Relaxed structures: CsGeClI2

In CsGeClI2, every Cl atom was replaced by F or Br. Each began in the structure of CsGeClI2, and the atoms and the lattice relaxed within its symmetry.

CsGeBrI2 (Pm), held on the lattice of CsGeClI2, relaxed in PBEsol (GPAW):
{"group": "Pm", "cell": {"a": 5.828, "b": 8.006, "c": 8.056, "beta": 90.03}, "sites": [["Br", "2c", 0.9024, 0.2421, 0.8428], ["Cs", "1a", 0.4024, 0, 0.09], ["Cs", "1b", 0.4027, 0.5, 0.5896], ["Ge", "1a", 0.9023, 0, 0.6327], ["Ge", "1b", 0.9023, 0.5, 0.1011], ["I", "1a", 0.4023, 0, 0.603], ["I", "1b", 0.4023, 0.5, 0.074], ["I", "2c", 0.9025, 0.2485, 0.338]]}
